Trigonal In6N2As3Sb from first principles

This crystal was built from Ga6N2As3Sb (P3m1; itself made from GaN by substitution) by replacing Ga by In.

Structure relaxed by LDA in the program Quantum ESPRESSO. Relaxed separately: the machine-learned potential PET-MAD-S 1.6 and LAK (VASP).

Computing times, on virtual CPUs of a shared server
Method | k-points | One run
LDA (Quantum ESPRESSO) | 8×8×1 | 79 s on 8 CPUs
LAK (VASP) | 8×8×1 | not given
PET-MAD-S 1.6 | n/a | under 1 s on 1 CPU
One run is the wall time to compute the 12-atom cell from scratch, at fixed geometry with those k-points, plus any analysis of its bands, orbitals and charges, which differs between methods.

The crystal is trigonal (P3m1). Its primitive cell in extended XYZ format, in Å:
12
Lattice="4.0171 0 0 -2.0085 3.4789 0 0 0 20.3442" pbc="T T T"
N 2.009 1.16 5.959
N 2.009 1.16 19.5
In 2.009 1.16 3.841
In 0 2.319 6.442
In 2.009 1.16 10.085
In 0 2.319 13.717
In 2.009 1.16 17.354
In 0 2.319 19.945
As 2.009 1.16 12.681
As 0 2.319 9.062
As 0 2.319 16.305
Sb 0 2.319 2.433

Property | LDA | PET-MAD-S 1.6 | LAK
Band gap (eV) | 0.00 | n/a | 0.38
Formation energy (eV/atom) | 0.063 | −0.023 | n/a
Volume per atom (Å³) | 23.69 | 24.61 | 26.19
Bulk modulus (GPa) | n/a | 65 | n/a

It has no band gap in LDA.

At 0 K, PET-MAD-S 1.6 finds no imaginary vibration in a supercell of 48 atoms. In LDA it is unstable against its elements.